Computed properties of TiPI (P3m1)

TiPI was derived from ZrPI (P3m1; itself made from ZrSe2 by substitution) by replacing Zr by Ti.

PBE+D3(BJ): plane-wave DFT (VASP), gave the structure
HSE06: hybrid DFT (VASP), at the PBE+D3(BJ) geometry
r2SCAN+rVV10: meta-GGA DFT (VASP), relaxed for itself

Computing times, on virtual CPUs of a shared server
Method | k-points | One run
PBE+D3(BJ) (VASP) | 10×10×6 | 43 s on 1 CPU
r2SCAN+rVV10 (VASP) | 10×10×6 | 3.3 min on 1 CPU
HSE06 (VASP) | 6×6×3 | 4.1 min on 2 CPUs
One run is the wall time to compute the 3-atom cell from scratch, at fixed geometry with those k-points, plus any analysis of its bands, orbitals and charges, which differs between methods.

Spin-orbit coupling is left out of the properties listed below, though the crystal holds I. The formation energy's elemental references include the I2 molecule and orthorhombic P. In PBE+D3(BJ), the conduction edge lies off the points of symmetry and was only roughly located, which at times puts the electron mass 10% or more off.

The crystal is trigonal, P3m1 (No. 156), with a = 3.641 Å, c = 5.974 Å. Its sites are P 1a (0, 0, 0.761); Ti 1b (1/3, 2/3, 0.958); I 1c (2/3, 1/3, 0.281). Ti has 3 I at 2.86 and 3 P at 2.41 Å.

Property | Method and value
Band gap (eV) | PBE+D3(BJ) gives 0.63, HSE06 gives 1.24, r2SCAN+rVV10 gives 0.98
Formation energy (eV/atom) | PBE+D3(BJ) gives −0.725, r2SCAN+rVV10 gives −0.837
Volume per atom (Å³) | PBE+D3(BJ) gives 22.86, r2SCAN+rVV10 gives 24.67
Bulk modulus (GPa) | PBE+D3(BJ) gives 37
Harmonic-mean electron mass (m_e) | PBE+D3(BJ) gives 0.778
Harmonic-mean hole mass (m_e) | PBE+D3(BJ) gives 0.40, r2SCAN+rVV10 gives 0.46
Shear modulus (GPa) | PBE+D3(BJ) gives 28
Highest TO phonon at Γ (cm⁻¹) | PBE+D3(BJ) gives 357

In PBE+D3(BJ) the gap is indirect; the valence edge is mainly I p and Ti d; the conduction edge is mainly Ti d. Local-orbital vdW-DF2 in the program SIESTA disagrees on the volume per atom, giving 28.11 Å³.

At 0 K, PBE+D3(BJ) finds no imaginary vibration at the zone centre.